Crystal record: Mg3AuGa3Ge2 (P-62m)

Mg3AuGa3Ge2 was modelled from Mg3IrGa3Ge2 (P-62m) by replacing Ir by Au.

Structure relaxed by r2SCAN in our DFT code. Relaxed separately: PBEsol (our DFT code) and the machine-learned potential MACE-MPA-0.

Computing times, on virtual CPUs of a shared AMD EPYC server
Method | k-points | One run
r2SCAN (our DFT code) | 5×5×8 | 54 s on 1 CPU
PBEsol (our DFT code) | 5×5×8 | 28 s on 1 CPU
r2SCAN+SOC (our DFT code) | 5×5×8 | 82 s on 1 CPU
mBEEF (VASP) | 5×5×8 | not given
HSE06 (our DFT code) | 5×5×8 | 56 s on 6 CPUs
MACE-MPA-0 | n/a | under 1 s on 1 CPU
One run is the wall time to compute the 9-atom cell from scratch, at fixed geometry with those k-points, plus any analysis of its bands, orbitals and charges, which differs between methods.

The resistivity is only the part that phonons cause in a perfect, ordered crystal, by the Boltzmann equation with harmonic phonons and no thermal expansion. In tests, half of 74 compounds measured 1.1 to 2 times r2SCAN's value, or 1.2 to 2.1 times PBEsol's, in part from their defects. A quarter measured more, carbides often several times as much, and a few about a third less than was computed. Spin-orbit coupling is left out, and can matter with Au: in tests with Ta, W, Re, Ir and Pt, leaving it out put the resistivity 4 to 36% low. The mean over directions is the inverse of the mean conductivity, and is near a polycrystal's value.

data_Mg3AuGa3Ge2
_symmetry_space_group_name_H-M 'P-62m'
_symmetry_Int_Tables_number 189
_cell_length_a 6.802
_cell_length_b 6.802
_cell_length_c 4.086
_cell_angle_alpha 90
_cell_angle_beta 90
_cell_angle_gamma 120
loop_
_atom_site_label
_atom_site_fract_x
_atom_site_fract_y
_atom_site_fract_z
Mg1 0 0.4049 0
Ga1 0 0.7458 0.5
Ge1 0.3333 0.6667 0.5
Au1 0 0 0

At 0 K, r2SCAN finds no imaginary vibration in a supercell of 108 atoms.

Property | r2SCAN | PBEsol | MACE-MPA-0
Formation energy (eV/atom) | −0.226 | −0.252 | −0.224
Volume per atom (Å³) | 18.19 | 18.18 | 18.86
Resistivity from phonons at 300 K (mean over directions), in μΩ cm | 24.2 | 21.9 | n/a
Bulk modulus (GPa) | n/a | 71 | 58

It has no band gap in r2SCAN. It has none in HSE06 either.